Relaxed structures: Nb4AsP3

One point defect at a time was put into Nb4AsP3: P vacancy (site 3 of 3); Nb vacancy (site 1 of 4). The perfect cell has 32 atoms. Its lattice was held, and the atoms relaxed.

Nb4AsP3 (Pmm2), relaxed in r2SCAN (VASP):
{"group": "Pmm2", "cell": {"a": 3.357, "b": 3.374, "c": 11.535}, "sites": [["As", "1c", 0.5, 0, 0.1672], ["Nb", "1a", 0, 0, 0.5021], ["Nb", "1b", 0, 0.5, 0.2567], ["Nb", "1c", 0.5, 0, 0.7482], ["Nb", "1d", 0.5, 0.5, 0.9937], ["P", "1a", 0, 0, 0.9137], ["P", "1b", 0, 0.5, 0.667], ["P", "1d", 0.5, 0.5, 0.4209]]}

A neutral P vacancy (site 3 of 3) in Nb4AsP3 (Pmm2), 32-atom cell, relaxed in r2SCAN (VASP):
{"group": "Fmm2", "cell": {"a": 6.748, "b": 13.427, "c": 23.07}, "sites": [["As", "8b", 0.25, 0.25, 0.4583], ["As", "8d", 0.2455, 0, 0.4608], ["Nb", "4a", 0, 0, 0.3723], ["Nb", "4a", 0, 0, 0.8723], ["Nb", "8b", 0.25, 0.25, 0.2486], ["Nb", "8c", 0, 0.1255, 0.0039], ["Nb", "8c", 0, 0.1271, 0.5045], ["Nb", "8c", 0, 0.2497, 0.8713], ["Nb", "8d", 0.2492, 0, 0.7486], ["Nb", "16e", 0.2466, 0.1272, 0.1257], ["P", "4a", 0, 0, 0.0863], ["P", "8c", 0, 0.124, 0.7067], ["P", "8c", 0, 0.1259, 0.2078], ["P", "8c", 0, 0.2485, 0.5862], ["P", "16e", 0.2496, 0.1245, 0.8315]]}

A neutral P vacancy (site 3 of 3) in Nb4AsP3 (Pmm2), 32-atom cell, relaxed in PBEsol (VASP):
{"group": "Fmm2", "cell": {"a": 6.714, "b": 13.35, "c": 22.757}, "sites": [["As", "8b", 0.25, 0.25, 0.0414], ["As", "8d", 0.2458, 0, 0.0393], ["Nb", "4a", 0, 0, 0.128], ["Nb", "4a", 0, 0, 0.6279], ["Nb", "8b", 0.25, 0.25, 0.2516], ["Nb", "8c", 0, 0.1254, 0.4963], ["Nb", "8c", 0, 0.1267, 0.9952], ["Nb", "8c", 0, 0.2498, 0.6288], ["Nb", "8d", 0.2497, 0, 0.7515], ["Nb", "16e", 0.2484, 0.1267, 0.3746], ["P", "4a", 0, 0, 0.4135], ["P", "8c", 0, 0.1241, 0.7928], ["P", "8c", 0, 0.1258, 0.2924], ["P", "8c", 0, 0.2493, 0.9134], ["P", "16e", 0.2496, 0.1246, 0.6684]]}

A neutral Nb vacancy (site 1 of 4) in Nb4AsP3 (Pmm2), 32-atom cell, relaxed in r2SCAN (VASP):
{"group": "Fmm2", "cell": {"a": 6.748, "b": 13.427, "c": 23.07}, "sites": [["As", "8c", 0, 0.1234, 0.5843], ["As", "8c", 0, 0.1254, 0.0829], ["Nb", "4a", 0, 0, 0.2507], ["Nb", "8b", 0.25, 0.25, 0.1287], ["Nb", "8c", 0, 0.1231, 0.3744], ["Nb", "8c", 0, 0.1233, 0.8745], ["Nb", "8c", 0, 0.2484, 0.2498], ["Nb", "8d", 0.2429, 0, 0.1297], ["Nb", "16e", 0.2498, 0.1253, 0.497], ["P", "4a", 0, 0, 0.4574], ["P", "4a", 0, 0, 0.9572], ["P", "8b", 0.25, 0.25, 0.3339], ["P", "8c", 0, 0.25, 0.4564], ["P", "8d", 0.2474, 0, 0.3311], ["P", "16e", 0.2498, 0.1265, 0.7108]]}

A neutral Nb vacancy (site 1 of 4) in Nb4AsP3 (Pmm2), 32-atom cell, relaxed in PBEsol (VASP):
{"group": "Fmm2", "cell": {"a": 6.714, "b": 13.35, "c": 22.757}, "sites": [["As", "8c", 0, 0.1238, 0.4158], ["As", "8c", 0, 0.1251, 0.9165], ["Nb", "4a", 0, 0, 0.7497], ["Nb", "8b", 0.25, 0.25, 0.371], ["Nb", "8c", 0, 0.1229, 0.6261], ["Nb", "8c", 0, 0.1234, 0.126], ["Nb", "8c", 0, 0.2469, 0.7499], ["Nb", "8d", 0.2456, 0, 0.8704], ["Nb", "16e", 0.25, 0.1254, 0.5033], ["P", "4a", 0, 0, 0.0429], ["P", "4a", 0, 0, 0.5427], ["P", "8b", 0.25, 0.25, 0.1659], ["P", "8c", 0, 0.2499, 0.5437], ["P", "8d", 0.2499, 0, 0.17], ["P", "16e", 0.2457, 0.1252, 0.2883]]}
